Relaxed structures: C7H11NO4

Hydrostatic pressure was applied to C7H11NO4. The atoms and the lattice relaxed at each pressure.

C7H11NO4 (P21), relaxed in r2SCAN+D3(BJ):
{"group": "P2_1", "cell": {"a": 4.625, "b": 14.471, "c": 5.446, "beta": 99.15}, "sites": [["C", "2a", 0.3049, 0.6273, 0.0282], ["C", "2a", 0.3317, 0.7955, 0.1385], ["C", "2a", 0.344, 0.1785, 0.641], ["C", "2a", 0.4017, 0.075, 0.6012], ["C", "2a", 0.4176, 0.2501, 0.4548], ["C", "2a", 0.4718, 0.5417, 0.1374], ["C", "2a", 0.4883, 0.8351, 0.385], ["H", "2a", 0.0634, 0.0546, 0.3462], ["H", "2a", 0.0948, 0.7953, 0.1312], ["H", "2a", 0.1203, 0.1868, 0.6797], ["H", "2a", 0.178, 0.42, 0.518], ["H", "2a", 0.2377, 0.2647, 0.3057], ["H", "2a", 0.267, 0.437, 0.9691], ["H", "2a", 0.3448, 0.0296, 0.9651], ["H", "2a", 0.3451, 0.8808, 0.469], ["H", "2a", 0.3831, 0.8349, 0.98], ["H", "2a", 0.3951, 0.7255, 0.6266], ["H", "2a", 0.4238, 0.569, 0.5138], ["N", "2a", 0.4409, 0.701, 0.1393], ["O", "2a", 0.0828, 0.6299, 0.8691], ["O", "2a", 0.1538, 0.0239, 0.5008], ["O", "2a", 0.2628, 0.3865, 0.6668], ["O", "2a", 0.2954, 0.4628, 0.1375]]}

C7H11NO4 (P21), relaxed in rVV10:
{"group": "P2_1", "cell": {"a": 4.608, "b": 14.595, "c": 5.452, "beta": 98.32}, "sites": [["C", "2a", 0.306, 0.6277, 0.0278], ["C", "2a", 0.3342, 0.7959, 0.1412], ["C", "2a", 0.3428, 0.178, 0.6401], ["C", "2a", 0.4054, 0.0749, 0.6005], ["C", "2a", 0.4145, 0.2498, 0.4522], ["C", "2a", 0.4716, 0.5418, 0.1369], ["C", "2a", 0.4914, 0.8348, 0.3881], ["H", "2a", 0.0659, 0.0544, 0.3432], ["H", "2a", 0.0952, 0.7963, 0.1361], ["H", "2a", 0.1169, 0.1854, 0.6813], ["H", "2a", 0.1719, 0.4208, 0.5169], ["H", "2a", 0.2315, 0.264, 0.3055], ["H", "2a", 0.2638, 0.4373, 0.9665], ["H", "2a", 0.342, 0.0291, 0.9662], ["H", "2a", 0.3473, 0.8806, 0.4741], ["H", "2a", 0.3878, 0.835, 0.9815], ["H", "2a", 0.3971, 0.7259, 0.6335], ["H", "2a", 0.4162, 0.5694, 0.5146], ["N", "2a", 0.4423, 0.7011, 0.1401], ["O", "2a", 0.0835, 0.6309, 0.8674], ["O", "2a", 0.1572, 0.0229, 0.4974], ["O", "2a", 0.2555, 0.3865, 0.666], ["O", "2a", 0.291, 0.4629, 0.1369]]}

C7H11NO4 (P21), relaxed in HSE06+D3(BJ):
{"group": "P2_1", "cell": {"a": 4.68, "b": 14.514, "c": 5.511, "beta": 99.7}, "sites": [["C", "2a", 0.3073, 0.6274, 0.0275], ["C", "2a", 0.3322, 0.7945, 0.1395], ["C", "2a", 0.3479, 0.1784, 0.6437], ["C", "2a", 0.4027, 0.0756, 0.6042], ["C", "2a", 0.4152, 0.2497, 0.4596], ["C", "2a", 0.4738, 0.5425, 0.1369], ["C", "2a", 0.492, 0.8343, 0.3816], ["H", "2a", 0.0665, 0.0564, 0.3507], ["H", "2a", 0.0984, 0.7953, 0.1337], ["H", "2a", 0.1283, 0.1869, 0.6833], ["H", "2a", 0.1779, 0.4185, 0.5252], ["H", "2a", 0.2348, 0.2639, 0.3127], ["H", "2a", 0.2754, 0.4379, 0.9686], ["H", "2a", 0.344, 0.0317, 0.9625], ["H", "2a", 0.3518, 0.8801, 0.4646], ["H", "2a", 0.3807, 0.8332, 0.9818], ["H", "2a", 0.401, 0.726, 0.6223], ["H", "2a", 0.4238, 0.5696, 0.5067], ["N", "2a", 0.437, 0.7006, 0.1414], ["O", "2a", 0.0916, 0.6293, 0.8662], ["O", "2a", 0.1587, 0.0253, 0.5016], ["O", "2a", 0.2647, 0.3848, 0.6705], ["O", "2a", 0.3037, 0.4637, 0.1342]]}

C7H11NO4 (P21), at 1 GPa, relaxed in r2SCAN+D3(BJ):
{"group": "P2_1", "cell": {"a": 4.496, "b": 14.411, "c": 5.336, "beta": 97.97}, "sites": [["C", "2a", 0.2965, 0.6276, 0.028], ["C", "2a", 0.3252, 0.7962, 0.1382], ["C", "2a", 0.347, 0.1784, 0.6387], ["C", "2a", 0.4091, 0.0745, 0.5987], ["C", "2a", 0.4276, 0.2498, 0.4489], ["C", "2a", 0.465, 0.5414, 0.1359], ["C", "2a", 0.478, 0.8353, 0.3901], ["H", "2a", 0.0682, 0.0538, 0.3409], ["H", "2a", 0.0817, 0.7958, 0.129], ["H", "2a", 0.116, 0.1864, 0.6775], ["H", "2a", 0.1846, 0.4209, 0.5069], ["H", "2a", 0.2465, 0.2645, 0.2971], ["H", "2a", 0.26, 0.4363, 0.964], ["H", "2a", 0.3269, 0.8803, 0.476], ["H", "2a", 0.3451, 0.0292, 0.9697], ["H", "2a", 0.3781, 0.7248, 0.6333], ["H", "2a", 0.3835, 0.836, 0.9781], ["H", "2a", 0.4096, 0.5689, 0.5192], ["N", "2a", 0.4374, 0.7013, 0.1382], ["O", "2a", 0.0681, 0.6307, 0.8703], ["O", "2a", 0.1575, 0.0229, 0.4981], ["O", "2a", 0.2664, 0.388, 0.6601], ["O", "2a", 0.2828, 0.4623, 0.1353]]}

C7H11NO4 (P21), at 1 GPa, relaxed in rVV10:
{"group": "P2_1", "cell": {"a": 4.495, "b": 14.523, "c": 5.36, "beta": 97.38}, "sites": [["C", "2a", 0.296, 0.6279, 0.0273], ["C", "2a", 0.3257, 0.7966, 0.1398], ["C", "2a", 0.3481, 0.178, 0.6385], ["C", "2a", 0.4127, 0.0744, 0.5992], ["C", "2a", 0.428, 0.2496, 0.4477], ["C", "2a", 0.4639, 0.5415, 0.1349], ["C", "2a", 0.4785, 0.8351, 0.3919], ["H", "2a", 0.0707, 0.0536, 0.3398], ["H", "2a", 0.0807, 0.7969, 0.1321], ["H", "2a", 0.1156, 0.1858, 0.6789], ["H", "2a", 0.1807, 0.4213, 0.5056], ["H", "2a", 0.2451, 0.2638, 0.2975], ["H", "2a", 0.2572, 0.4362, 0.9616], ["H", "2a", 0.3271, 0.8805, 0.4788], ["H", "2a", 0.3443, 0.0289, 0.9712], ["H", "2a", 0.3763, 0.725, 0.6368], ["H", "2a", 0.3858, 0.8363, 0.9791], ["H", "2a", 0.4038, 0.5688, 0.519], ["N", "2a", 0.4367, 0.7015, 0.1383], ["O", "2a", 0.0672, 0.6314, 0.8686], ["O", "2a", 0.1598, 0.0222, 0.4974], ["O", "2a", 0.2615, 0.3879, 0.6593], ["O", "2a", 0.2788, 0.4622, 0.1344]]}

C7H11NO4 (P21), at 1 GPa, relaxed in HSE06+D3(BJ):
{"group": "P2_1", "cell": {"a": 4.544, "b": 14.42, "c": 5.385, "beta": 98.33}, "sites": [["C", "2a", 0.3, 0.6275, 0.027], ["C", "2a", 0.3273, 0.7955, 0.1393], ["C", "2a", 0.3494, 0.1783, 0.6419], ["C", "2a", 0.4075, 0.0749, 0.6023], ["C", "2a", 0.4239, 0.2495, 0.4531], ["C", "2a", 0.4684, 0.5419, 0.1347], ["C", "2a", 0.4832, 0.8348, 0.3873], ["H", "2a", 0.0679, 0.0554, 0.3469], ["H", "2a", 0.0867, 0.7964, 0.1321], ["H", "2a", 0.1225, 0.1868, 0.683], ["H", "2a", 0.1824, 0.4199, 0.5134], ["H", "2a", 0.242, 0.2636, 0.3037], ["H", "2a", 0.2675, 0.437, 0.9634], ["H", "2a", 0.3351, 0.88, 0.4728], ["H", "2a", 0.3435, 0.031, 0.9693], ["H", "2a", 0.3832, 0.8347, 0.9796], ["H", "2a", 0.3852, 0.725, 0.63], ["H", "2a", 0.4129, 0.569, 0.5129], ["N", "2a", 0.4344, 0.7009, 0.1401], ["O", "2a", 0.0782, 0.63, 0.8669], ["O", "2a", 0.1589, 0.0241, 0.5008], ["O", "2a", 0.266, 0.3866, 0.6633], ["O", "2a", 0.2925, 0.4628, 0.1327]]}

C7H11NO4 (P21), at 2 GPa, relaxed in r2SCAN+D3(BJ):
{"group": "P2_1", "cell": {"a": 4.403, "b": 14.342, "c": 5.273, "beta": 97.38}, "sites": [["C", "2a", 0.2885, 0.6277, 0.026], ["C", "2a", 0.318, 0.7968, 0.1353], ["C", "2a", 0.3508, 0.1785, 0.6387], ["C", "2a", 0.4145, 0.0741, 0.5991], ["C", "2a", 0.4383, 0.2498, 0.4471], ["C", "2a", 0.4587, 0.5409, 0.1331], ["C", "2a", 0.4676, 0.8357, 0.3913], ["H", "2a", 0.0694, 0.7962, 0.1236], ["H", "2a", 0.0709, 0.0532, 0.3394], ["H", "2a", 0.1142, 0.1869, 0.6761], ["H", "2a", 0.1901, 0.4213, 0.4995], ["H", "2a", 0.2543, 0.4353, 0.9591], ["H", "2a", 0.2571, 0.2644, 0.2925], ["H", "2a", 0.3108, 0.8804, 0.4776], ["H", "2a", 0.347, 0.0288, 0.9744], ["H", "2a", 0.3614, 0.7242, 0.6336], ["H", "2a", 0.3812, 0.8372, 0.9748], ["H", "2a", 0.4002, 0.5684, 0.5211], ["N", "2a", 0.4332, 0.7017, 0.1353], ["O", "2a", 0.0548, 0.6312, 0.8695], ["O", "2a", 0.1584, 0.0223, 0.4993], ["O", "2a", 0.2709, 0.3891, 0.6562], ["O", "2a", 0.2724, 0.4616, 0.1321]]}

C7H11NO4 (P21), at 2 GPa, relaxed in rVV10:
{"group": "P2_1", "cell": {"a": 4.413, "b": 14.459, "c": 5.298, "beta": 96.86}, "sites": [["C", "2a", 0.2887, 0.628, 0.0258], ["C", "2a", 0.3206, 0.7973, 0.1369], ["C", "2a", 0.351, 0.1781, 0.6382], ["C", "2a", 0.4181, 0.074, 0.5989], ["C", "2a", 0.4368, 0.2496, 0.446], ["C", "2a", 0.4576, 0.541, 0.133], ["C", "2a", 0.4703, 0.8355, 0.3929], ["H", "2a", 0.071, 0.7974, 0.1268], ["H", "2a", 0.0744, 0.0529, 0.3371], ["H", "2a", 0.1133, 0.1859, 0.6772], ["H", "2a", 0.1848, 0.4216, 0.4986], ["H", "2a", 0.2506, 0.4353, 0.9578], ["H", "2a", 0.2538, 0.2638, 0.2929], ["H", "2a", 0.3138, 0.8807, 0.48], ["H", "2a", 0.3469, 0.0282, 0.9748], ["H", "2a", 0.3619, 0.7246, 0.6373], ["H", "2a", 0.3856, 0.8373, 0.9756], ["H", "2a", 0.3945, 0.5686, 0.5212], ["N", "2a", 0.4338, 0.7017, 0.1356], ["O", "2a", 0.0547, 0.6318, 0.8685], ["O", "2a", 0.1621, 0.0215, 0.4971], ["O", "2a", 0.2643, 0.3889, 0.6557], ["O", "2a", 0.2679, 0.4616, 0.1323]]}

C7H11NO4 (P21), at 2 GPa, relaxed in HSE06+D3(BJ):
{"group": "P2_1", "cell": {"a": 4.443, "b": 14.349, "c": 5.304, "beta": 97.49}, "sites": [["C", "2a", 0.2931, 0.6276, 0.0258], ["C", "2a", 0.3215, 0.7962, 0.1376], ["C", "2a", 0.3524, 0.1783, 0.6408], ["C", "2a", 0.4133, 0.0744, 0.6012], ["C", "2a", 0.434, 0.2494, 0.4496], ["C", "2a", 0.4625, 0.5414, 0.1329], ["C", "2a", 0.4738, 0.8352, 0.39], ["H", "2a", 0.071, 0.0547, 0.344], ["H", "2a", 0.0756, 0.7969, 0.1282], ["H", "2a", 0.1195, 0.1869, 0.681], ["H", "2a", 0.1877, 0.4205, 0.505], ["H", "2a", 0.2519, 0.2635, 0.2974], ["H", "2a", 0.2609, 0.4361, 0.9592], ["H", "2a", 0.3194, 0.8801, 0.4762], ["H", "2a", 0.3445, 0.0303, 0.9735], ["H", "2a", 0.3687, 0.7245, 0.6328], ["H", "2a", 0.383, 0.8359, 0.9769], ["H", "2a", 0.4022, 0.5686, 0.5165], ["N", "2a", 0.4314, 0.7013, 0.1382], ["O", "2a", 0.0662, 0.6306, 0.8666], ["O", "2a", 0.161, 0.0233, 0.5002], ["O", "2a", 0.2694, 0.3878, 0.6586], ["O", "2a", 0.2817, 0.4621, 0.1308]]}

C7H11NO4 (P21), at 4 GPa, relaxed in r2SCAN+D3(BJ):
{"group": "P2_1", "cell": {"a": 4.269, "b": 14.251, "c": 5.178, "beta": 96.53}, "sites": [["C", "2a", 0.2831, 0.6278, 0.0243], ["C", "2a", 0.3135, 0.7973, 0.1323], ["C", "2a", 0.3497, 0.1782, 0.6371], ["C", "2a", 0.4218, 0.0737, 0.5962], ["C", "2a", 0.4439, 0.25, 0.4436], ["C", "2a", 0.4524, 0.5402, 0.1322], ["C", "2a", 0.4594, 0.8361, 0.3932], ["H", "2a", 0.0574, 0.796, 0.1181], ["H", "2a", 0.0771, 0.0523, 0.3308], ["H", "2a", 0.1042, 0.1857, 0.6727], ["H", "2a", 0.1926, 0.4226, 0.4922], ["H", "2a", 0.2447, 0.4343, 0.9543], ["H", "2a", 0.26, 0.2652, 0.287], ["H", "2a", 0.2942, 0.8801, 0.4812], ["H", "2a", 0.3457, 0.0269, 0.9764], ["H", "2a", 0.3488, 0.7242, 0.6386], ["H", "2a", 0.3821, 0.8384, 0.9705], ["H", "2a", 0.3838, 0.5694, 0.5246], ["N", "2a", 0.4345, 0.7019, 0.1322], ["O", "2a", 0.0414, 0.6322, 0.8695], ["O", "2a", 0.164, 0.0207, 0.493], ["O", "2a", 0.2562, 0.4612, 0.1301], ["O", "2a", 0.2728, 0.391, 0.6531]]}

C7H11NO4 (P21), at 4 GPa, relaxed in rVV10:
{"group": "P2_1", "cell": {"a": 4.288, "b": 14.372, "c": 5.204, "beta": 95.98}, "sites": [["C", "2a", 0.2862, 0.6281, 0.0247], ["C", "2a", 0.3181, 0.7977, 0.1348], ["C", "2a", 0.3484, 0.1778, 0.636], ["C", "2a", 0.4238, 0.0737, 0.5954], ["C", "2a", 0.4408, 0.2499, 0.4418], ["C", "2a", 0.4536, 0.5403, 0.1326], ["C", "2a", 0.4642, 0.8359, 0.3954], ["H", "2a", 0.0617, 0.797, 0.1226], ["H", "2a", 0.0789, 0.0522, 0.3286], ["H", "2a", 0.1024, 0.1848, 0.6733], ["H", "2a", 0.1861, 0.4228, 0.4913], ["H", "2a", 0.2424, 0.4346, 0.9534], ["H", "2a", 0.2557, 0.2645, 0.2867], ["H", "2a", 0.2998, 0.8803, 0.4844], ["H", "2a", 0.3434, 0.0263, 0.9761], ["H", "2a", 0.351, 0.7247, 0.6426], ["H", "2a", 0.3798, 0.5696, 0.5252], ["H", "2a", 0.3879, 0.8385, 0.972], ["N", "2a", 0.4372, 0.702, 0.1332], ["O", "2a", 0.0451, 0.6329, 0.8687], ["O", "2a", 0.1668, 0.02, 0.4902], ["O", "2a", 0.2544, 0.4613, 0.131], ["O", "2a", 0.2646, 0.3905, 0.6524]]}

C7H11NO4 (P21), at 4 GPa, relaxed in HSE06+D3(BJ):
{"group": "P2_1", "cell": {"a": 4.299, "b": 14.248, "c": 5.196, "beta": 96.49}, "sites": [["C", "2a", 0.2863, 0.6277, 0.0242], ["C", "2a", 0.3173, 0.7969, 0.134], ["C", "2a", 0.3519, 0.178, 0.6391], ["C", "2a", 0.4209, 0.0739, 0.5983], ["C", "2a", 0.4413, 0.2497, 0.4456], ["C", "2a", 0.4552, 0.5405, 0.1318], ["C", "2a", 0.4652, 0.8358, 0.3922], ["H", "2a", 0.0634, 0.797, 0.1218], ["H", "2a", 0.0769, 0.0536, 0.3358], ["H", "2a", 0.1095, 0.1859, 0.6776], ["H", "2a", 0.1903, 0.4219, 0.4962], ["H", "2a", 0.2497, 0.435, 0.9546], ["H", "2a", 0.2573, 0.2641, 0.2904], ["H", "2a", 0.3018, 0.88, 0.4797], ["H", "2a", 0.3441, 0.0283, 0.9765], ["H", "2a", 0.3531, 0.7244, 0.6374], ["H", "2a", 0.3854, 0.5694, 0.521], ["H", "2a", 0.3857, 0.8372, 0.9718], ["N", "2a", 0.4321, 0.7015, 0.1347], ["O", "2a", 0.0509, 0.6316, 0.867], ["O", "2a", 0.1661, 0.0215, 0.4946], ["O", "2a", 0.2645, 0.4616, 0.1294], ["O", "2a", 0.2703, 0.3898, 0.6545]]}
